Triclinic RbAsCl3F from first principles

RbAsCl3F was derived from RbAsF4 (P1) by replacing 75% of the F by Cl in an ordered pattern. Relaxed with PBEsol (VASP) in place of PBEsol (our DFT code), this cell has proportions that differ by 6%, so its geometry is uncertain.

Method
The geometry is from PBEsol (our DFT code, 420 eV cutoff). Single-point runs followed with the hybrid HSE06 (VASP) and TASK (VASP). Values from the machine-learned potential SevenNet-l3i5 follow a separate relaxation.

Computing times, on virtual CPUs of a shared AMD EPYC server
Method | k-points | One run
PBEsol (our DFT code) | 6×5×3 | 40 s on 1 CPU
TASK (VASP) | 6×5×3 | not given
r2SCAN0 (our DFT code) | 3×3×2 | 58 s on 1 CPU
HSE06 (VASP) | 3×3×2 | not given
HSE06+BSE (VASP) | 7×6×4 | not given
SevenNet-l3i5 | n/a | under 1 s on 1 CPU
One run is the wall time to compute the 6-atom cell from scratch, at fixed geometry with those k-points, plus any analysis of its bands, orbitals and charges, which differs between methods. The time of a method with +BSE in its name includes its semilocal bands and screening, but not the run whose gap it borrows.

TASK is a meta-GGA for band gaps, whose exchange depends strongly on the kinetic energy density, with LDA correlation.

Structure
The crystal is triclinic (P1). Its primitive cell in extended XYZ format, in Å:
6
Lattice="-5.114 -0.0061 0.0055 2.2405 -4.738 -0.0035 2.2692 1.3718 7.4317" pbc="T T T"
Cl 1.936 -1.829 6.345
Cl -2.614 -1.782 1.473
Cl -2.246 0.434 4.026
F 0.578 -1.362 3.706
As 2.297 -1.693 3.915
Rb -0.032 -0.143 0.217

Rb has 7 Cl at 3.26 to 3.77 Å; As has 3 Cl at 2.21 to 2.46 and 1 F at 1.76 Å.

Stability
At 0 K, PBEsol finds almost no stiffness against one strain, though PBEsol in the program VASP finds no imaginary vibration at the zone centre.

Properties
Band gap (eV): PBEsol gives 3.54, HSE06 gives 4.68, TASK gives 4.64
Formation energy (eV/atom): PBEsol gives −1.485, SevenNet-l3i5 gives −1.512
Volume per atom (Å³): PBEsol gives 30.04, SevenNet-l3i5 gives 31.48
Bulk modulus (GPa): SevenNet-l3i5 gives 9
Harmonic-mean electron mass (m_e): PBEsol gives 2.067
Mean electronic permittivity: PBEsol gives 2.75
Shear modulus (GPa): SevenNet-l3i5 gives 3

In PBEsol the gap is indirect; the valence edge is mainly Cl p. In VASP, PBEsol gives a harmonic-mean electron mass of 4.764 m_e. Local-orbital WC in the program SIESTA has no result, as its relaxation didn't settle in 14 steps. r2SCAN in our DFT code has no result, as its relaxation didn't settle in 14 steps. Excitons were added by the Bethe-Salpeter equation (HSE06+BSE, in VASP), on PBEsol bands moved rigidly to the gap of HSE06. In tests, such excitons' binding energies lay up to 35% above those of published calculations. The ions are held still. In a polar crystal their screening weakens the real binding, at times severalfold if it is well under 1 eV. The equation's k-mesh and limited bands can put its refractive index 5% off, or 10% near the absorption edge. HSE06's gap is often 1 to 3 eV too narrow in a wide-gap crystal, and about 1 eV in a thin film, which puts the excitons too low by as much, and an index up to 15% too high. In HSE06+BSE, the lowest direct exciton's binding energy is 1.76 eV, the lowest bright exciton's energy is 3.08 eV and the mean refractive index at 589 nm is 1.91. The binding energy counts from the smallest direct gap, and that exciton is bright.